Relaxed structures: SiSn

Biaxial strain was applied to SiSn in the (010) plane. Positive strain is tensile. The atoms and the rest of the lattice relaxed, so that the only stress is the imposed one.

SiSn (Fmmm), relaxed in TM (VASP):
{"group": "Fmmm", "cell": {"a": 4.132, "b": 9.833, "c": 10.972}, "sites": [["Si", "8h", 0, 0.1882, 0], ["Sn", "8i", 0, 0, 0.1673]]}

SiSn (Fmmm), -0.8% biaxial strain in the (010) plane, relaxed in r2SCAN (VASP):
{"group": "Fmmm", "cell": {"a": 4.128, "b": 10.025, "c": 10.906}, "sites": [["Si", "8h", 0, 0.188, 0], ["Sn", "8i", 0, 0, 0.1666]]}

SiSn (Fmmm), -0.8% biaxial strain in the (010) plane, relaxed in PBEsol (Quantum ESPRESSO):
{"group": "Fmmm", "cell": {"a": 4.095, "b": 10.012, "c": 10.895}, "sites": [["Si", "8h", 0, 0.1877, 0], ["Sn", "8i", 0, 0, 0.1659]]}

SiSn (Fmmm), -0.8% biaxial strain in the (010) plane, relaxed in TM (VASP):
{"group": "Fmmm", "cell": {"a": 4.096, "b": 9.958, "c": 10.876}, "sites": [["Si", "8h", 0, 0.1883, 0], ["Sn", "8i", 0, 0, 0.1657]]}

SiSn (Fmmm), +0.8% biaxial strain in the (010) plane, relaxed in r2SCAN (VASP):
{"group": "Fmmm", "cell": {"a": 4.194, "b": 9.899, "c": 11.082}, "sites": [["Si", "8h", 0, 0.1878, 0], ["Sn", "8i", 0, 0, 0.168]]}

SiSn (Fmmm), +0.8% biaxial strain in the (010) plane, relaxed in PBEsol (Quantum ESPRESSO):
{"group": "Fmmm", "cell": {"a": 4.161, "b": 9.861, "c": 11.07}, "sites": [["Si", "8h", 0, 0.1876, 0], ["Sn", "8i", 0, 0, 0.1675]]}

SiSn (Fmmm), +0.8% biaxial strain in the (010) plane, relaxed in TM (VASP):
{"group": "Fmmm", "cell": {"a": 4.163, "b": 9.757, "c": 11.051}, "sites": [["Si", "8h", 0, 0.1882, 0], ["Sn", "8i", 0, 0, 0.1679]]}

SiSn (Fmmm), +1.6% biaxial strain in the (010) plane, relaxed in r2SCAN (VASP):
{"group": "Fmmm", "cell": {"a": 4.228, "b": 9.827, "c": 11.17}, "sites": [["Si", "8h", 0, 0.1877, 0], ["Sn", "8i", 0, 0, 0.1687]]}

SiSn (Fmmm), +1.6% biaxial strain in the (010) plane, relaxed in PBEsol (Quantum ESPRESSO):
{"group": "Fmmm", "cell": {"a": 4.194, "b": 9.763, "c": 11.158}, "sites": [["Si", "8h", 0, 0.1877, 0], ["Sn", "8i", 0, 0, 0.1685]]}

SiSn (Fmmm), +1.6% biaxial strain in the (010) plane, relaxed in TM (VASP):
{"group": "Fmmm", "cell": {"a": 4.196, "b": 9.669, "c": 11.139}, "sites": [["Si", "8h", 0, 0.1884, 0], ["Sn", "8i", 0, 0, 0.1684]]}

SiSn (Fmmm), +1.6% biaxial strain in the (010) plane, other dimensions held, relaxed in r2SCAN (VASP):
{"group": "Fmmm", "cell": {"a": 4.228, "b": 9.961, "c": 11.17}, "sites": [["Si", "8h", 0, 0.1875, 0], ["Sn", "8i", 0, 0, 0.168]]}

SiSn (Fmmm), +1.6% biaxial strain in the (010) plane, other dimensions held, relaxed in PBEsol (Quantum ESPRESSO):
{"group": "Fmmm", "cell": {"a": 4.194, "b": 9.943, "c": 11.158}, "sites": [["Si", "8h", 0, 0.1873, 0], ["Sn", "8i", 0, 0, 0.1674]]}

SiSn (Fmmm), +1.6% biaxial strain in the (010) plane, other dimensions held, relaxed in TM (VASP):
{"group": "Fmmm", "cell": {"a": 4.196, "b": 9.844, "c": 11.139}, "sites": [["Si", "8h", 0, 0.1878, 0], ["Sn", "8i", 0, 0, 0.1679]]}
